Hexagonal W2MoCrN4 from first principles

W2MoCrN4 was modelled from W2MoCrN4 (P-6m2; itself made from MoN by substitution) by rearranging the Cr and Mo atoms into a pattern of space group P-6.

How was it computed?
The geometry is from r2SCAN (our DFT code, 500 eV cutoff) under symmetry constraints. Values from PBEsol (our DFT code) and the machine-learned potential PET-OMat-S follow a separate relaxation.

Computing times, on virtual CPUs of a shared AMD EPYC server
Method | k-points | One run
r2SCAN (our DFT code) | 8×8×3 | 2.3 min on 2 CPUs
r2SCAN (VASP) | 8×8×3 | not given
PBEsol (our DFT code) | 8×8×3 | 2.6 min on 2 CPUs
r2SCAN (our DFT code, second run) | 8×8×3 | 3 min on 1 CPU
HSE06 (VASP) | 5×5×2 | not given
PET-OMat-S | n/a | under 1 s on 1 CPU
PBEsol+DMFT (w2dynamics) | 8×8×4 | not given
One run is the wall time to compute the 24-atom cell from scratch, at fixed geometry with those k-points, plus any analysis of its bands, orbitals and charges, which differs between methods. DMFT's k-points and times are for primitive cells, which can have fewer atoms, and one run covers its bands and all the iterations of its loop.

r2SCAN tends to overstate a metal's moments. The density of states is a broadened average over interpolated bands, and can be 20% or more from the value at the Fermi level itself. The spins were started parallel, and another order may lie lower.

Where are the atoms?
Hexagonal, P-6 (No. 174), with a = 4.872 Å, c = 11.300 Å
N 6l (0.3305, 0.0011, 0.1215), 6l (0.3288, 0.3344, 0.3810)
Cr 1b (0, 0, 1/2), 1d (1/3, 2/3, 1/2), 1a (0, 0, 0)
Mo 1f (2/3, 1/3, 1/2), 1c (1/3, 2/3, 0), 1e (2/3, 1/3, 0)
W 2g (0, 0, 0.2512), 2h (1/3, 2/3, 0.2535), 2i (2/3, 1/3, 0.2513)

What does the calculation predict?
Formation energy (eV/atom): PBEsol gives −0.484, PET-OMat-S gives −0.366
Spin moment per atom (μB): PBEsol gives 0.01
Volume per atom (Å³): PBEsol gives 9.43, PET-OMat-S gives 9.71
Bulk modulus (GPa): PET-OMat-S gives 351
Density of states within 0.4 eV of E_F (states/eV per atom): PBEsol gives 0.52

The hybrid HSE06 in our DFT code has no result, as its electronic state failed the program's own checks. Dynamical mean-field theory (PBEsol+DMFT in w2dynamics; U = 5.7 eV and J = 0.7 eV on Cr d; U = 3.7 eV and J = 0.53 eV on Mo d; a static U of 6 eV on N p) describes the paramagnet at 600 K. Such results depend on U and J, and some true Mott insulators stay metals. The paramagnet is a Fermi liquid. It has a mass enhancement of 1.5 and unscreened d moments of up to 0.9 μB.

What is known of its stability?
At 0 K, PET-OMat-S finds no imaginary vibration at the zone centre. In r2SCAN another ordering, of space group P-62m, lies 5 meV/atom lower.